Relaxed structures: Pd6Sn2P

One point defect at a time was put into Pd6Sn2P: Pd vacancy (10-fold site); C interstitial. The perfect cell has 27 atoms. Its lattice was held, and the atoms relaxed.

Pd6Sn2P (P31m), relaxed in r2SCAN:
{"group": "P31m", "cell": {"a": 6.976, "c": 3.433}, "sites": [["P", "1a", 0, 0, 0.5013], ["Pd", "3c", 0, 0.3847, 0.4998], ["Pd", "3c", 0, 0.7546, 0], ["Sn", "2b", "1/3", "2/3", 0.9997]]}

Pd6Sn2P (P31m), relaxed in PBEsol:
{"group": "P31m", "cell": {"a": 6.944, "c": 3.388}, "sites": [["P", "1a", 0, 0, 0.4991], ["Pd", "3c", 0, 0.2461, 0], ["Pd", "3c", 0, 0.6179, 0.5002], ["Sn", "2b", "1/3", "2/3", 0.0003]]}

A neutral Pd vacancy (10-fold site) in Pd6Sn2P (P31m), 27-atom cell, relaxed in r2SCAN:
26
Lattice="3.488 -6.0413 -3.4329 -6.9759 0 -3.4329 3.488 6.0413 -3.4329" pbc="T T T"
Pd -1.378 -2.337 -8.559
Pd 2.713 0.025 -8.559
P -0.014 0.025 -8.543
Pd -1.318 2.283 -8.502
Pd 0.863 -1.494 -6.899
Pd -2.638 -4.546 -6.841
Pd -1.765 -0.045 -6.844
Pd 5.256 0.012 -6.841
Pd 0.921 1.506 -6.844
Pd -2.633 4.561 -6.811
Pd 2.168 -3.756 -5.185
Pd -4.423 -0.057 -5.204
P 0.004 -0.007 -5.174
Pd -1.342 2.324 -5.192
Pd 2.261 3.802 -5.204
Pd -1.248 -2.295 -5.118
Pd 2.612 -0.066 -5.118
Pd -1.686 0.008 -3.477
Pd 0.836 1.465 -3.477
Sn -3.494 2.005 -3.45
Sn 0.01 4.028 -3.45
Sn 0.095 -3.918 -3.426
Sn -3.462 -1.984 -3.441
Sn 3.346 -2.042 -3.426
Sn 3.449 2.006 -3.441
P 0.008 -0.014 -1.723

A neutral Pd vacancy (10-fold site) in Pd6Sn2P (P31m), 27-atom cell, relaxed in PBEsol:
26
Lattice="3.4718 -6.0134 -3.3875 -6.9437 0 -3.3875 3.4718 6.0134 -3.3875" pbc="T T T"
Pd -1.37 -2.31 -8.441
P -0.018 0.031 -8.419
Pd 2.685 0.032 -8.441
Pd -1.3 2.251 -8.373
Pd 0.865 -1.499 -6.813
Pd -2.628 -4.522 -6.748
Pd -1.766 -0.049 -6.741
Pd 5.23 0.015 -6.748
Pd 0.926 1.505 -6.741
Pd -2.623 4.544 -6.711
Pd 2.171 -3.761 -5.13
Pd -1.244 -2.28 -5.057
Pd -4.423 -0.051 -5.135
Pd 2.597 -0.063 -5.057
P 0.017 -0.03 -5.107
Pd -1.331 2.306 -5.126
Pd 2.256 3.805 -5.135
Sn 0.105 -3.889 -3.379
Sn -3.45 -1.971 -3.393
Sn 3.315 -2.035 -3.379
Pd -1.683 0.007 -3.445
Pd 0.836 1.461 -3.445
Sn -3.48 1.99 -3.411
Sn 3.432 2.002 -3.393
Sn 0.017 4.009 -3.411
P 0.008 -0.014 -1.709

A neutral C interstitial in Pd6Sn2P (P31m), 27-atom cell, relaxed in r2SCAN:
28
Lattice="3.488 -6.0413 -3.4329 -6.9759 0 -3.4329 3.488 6.0413 -3.4329" pbc="T T T"
Pd -1.465 2.466 -8.741
Pd -1.314 -2.383 -8.577
P 0.381 -0.73 -8.614
Pd 2.66 -0.09 -8.577
C -0.469 0.733 -8.631
Pd -2.66 4.536 -7.27
Pd -1.736 0.007 -6.951
Pd 0.799 1.47 -6.951
Pd -2.639 -4.498 -6.886
Pd 5.153 0.001 -6.885
Sn -3.443 2.025 -6.87
Sn -0.094 3.958 -6.871
Sn -0.028 -4.062 -6.815
Sn 3.469 -2.043 -6.814
Pd 0.862 -1.564 -6.551
Pd 2.126 -3.754 -5.152
Pd -1.504 -2.321 -5.16
Pd -4.155 0.038 -5.184
Pd 2.701 0.106 -5.16
Pd 1.982 3.582 -5.184
P -0.101 0.103 -5.121
Pd -1.312 2.201 -5.046
Sn -0.09 -3.971 -3.524
Sn 3.421 -1.944 -3.524
Pd 0.761 -1.39 -3.447
Pd -1.805 -0.081 -3.373
Pd 0.911 1.486 -3.373
P -0.131 0.156 -1.742

A neutral C interstitial in Pd6Sn2P (P31m), 27-atom cell, relaxed in PBEsol:
28
Lattice="3.4718 -6.0134 -3.3875 -6.9437 0 -3.3875 3.4718 6.0134 -3.3875" pbc="T T T"
Pd -1.456 2.451 -8.625
Pd -1.311 -2.362 -8.458
P 0.387 -0.74 -8.488
Pd 2.641 -0.081 -8.459
C -0.465 0.733 -8.528
Pd -2.643 4.507 -7.175
Pd -1.723 0.011 -6.873
Pd 0.792 1.465 -6.877
Pd -2.63 -4.491 -6.777
Pd 5.138 -0.003 -6.77
Sn -3.43 2.015 -6.775
Sn -0.091 3.944 -6.778
Sn -0.028 -4.045 -6.733
Sn 3.453 -2.033 -6.728
Pd 0.864 -1.571 -6.443
Pd 2.123 -3.755 -5.079
Pd -1.492 -2.294 -5.101
Pd -4.163 0.035 -5.117
P -0.093 0.107 -5.059
Pd 2.662 0.112 -5.096
Pd 1.986 3.592 -5.114
Pd -1.299 2.187 -4.991
Sn -0.091 -3.951 -3.478
Sn 3.407 -1.934 -3.481
Pd 0.758 -1.386 -3.403
Pd -1.8 -0.078 -3.339
Pd 0.905 1.487 -3.326
P -0.132 0.143 -1.717
